Relaxed structures: MgZn2O3

A uniaxial stress strained MgZn2O3 along [010]. Positive strain is tensile. Indices refer to the conventional cell of the ordered crystal (Cmc21). On the hexagonal axes of the simpler crystal in which Mg and Zn aren't told apart, [010] is of the type <10-10>. The atoms and the rest of the lattice relaxed, so that the only stress is the imposed one.

MgZn2O3 (Cmc21), relaxed in PBEsol (VASP):
{"group": "Cmc2_1", "cell": {"a": 3.261, "b": 16.829, "c": 5.186}, "sites": [["Mg", "4a", 0, 0.4429, 0.5002], ["O", "4a", 0, 0.1108, 0.8828], ["O", "4a", 0, 0.2221, 0.3793], ["O", "4a", 0, 0.4454, 0.8821], ["Zn", "4a", 0, 0.1108, 0.5006], ["Zn", "4a", 0, 0.2224, 0.9959]]}

MgZn2O3 (Cmc21), -1% uniaxial strain along [010], relaxed in PBEsol (VASP):
{"group": "P2_1", "cell": {"a": 3.275, "b": 5.2, "c": 8.49, "beta": 101.12}, "sites": [["Mg", "2a", 0.4427, 0.9992, 0.8854], ["O", "2a", 0.1103, 0.6178, 0.2205], ["O", "2a", 0.2224, 0.1214, 0.4451], ["O", "2a", 0.4451, 0.6186, 0.8898], ["Zn", "2a", 0.1101, 0.9986, 0.2209], ["Zn", "2a", 0.223, 0.5034, 0.4455]]}

MgZn2O3 (Cmc21), -2% uniaxial strain along [010], relaxed in PBEsol (VASP):
{"group": "P2_1", "cell": {"a": 3.29, "b": 5.214, "c": 8.409, "beta": 101.28}, "sites": [["Mg", "2a", 0.4424, 0.9986, 0.8849], ["O", "2a", 0.1098, 0.6184, 0.2195], ["O", "2a", 0.2229, 0.1221, 0.4461], ["O", "2a", 0.4446, 0.6193, 0.8888], ["Zn", "2a", 0.1098, 0.9979, 0.2201], ["Zn", "2a", 0.2233, 0.5027, 0.4463]]}

MgZn2O3 (Cmc21), -3% uniaxial strain along [010], relaxed in PBEsol (VASP):
{"group": "P2_1", "cell": {"a": 3.306, "b": 5.226, "c": 8.328, "beta": 101.45}, "sites": [["Mg", "2a", 0.4422, 0.9981, 0.8844], ["O", "2a", 0.1091, 0.619, 0.2183], ["O", "2a", 0.2236, 0.1228, 0.4473], ["O", "2a", 0.444, 0.6199, 0.8877], ["Zn", "2a", 0.1095, 0.9972, 0.2193], ["Zn", "2a", 0.2236, 0.5021, 0.447]]}

MgZn2O3 (Cmc21), -3% uniaxial strain along [010], other dimensions held, relaxed in PBEsol (VASP):
{"group": "P2_1", "cell": {"a": 3.261, "b": 5.186, "c": 8.323, "beta": 101.29}, "sites": [["Mg", "2a", 0.4424, 0.9982, 0.8848], ["O", "2a", 0.1096, 0.6188, 0.2192], ["O", "2a", 0.2228, 0.1225, 0.446], ["O", "2a", 0.4447, 0.6202, 0.889], ["Zn", "2a", 0.1094, 0.9973, 0.2194], ["Zn", "2a", 0.2236, 0.5021, 0.4466]]}
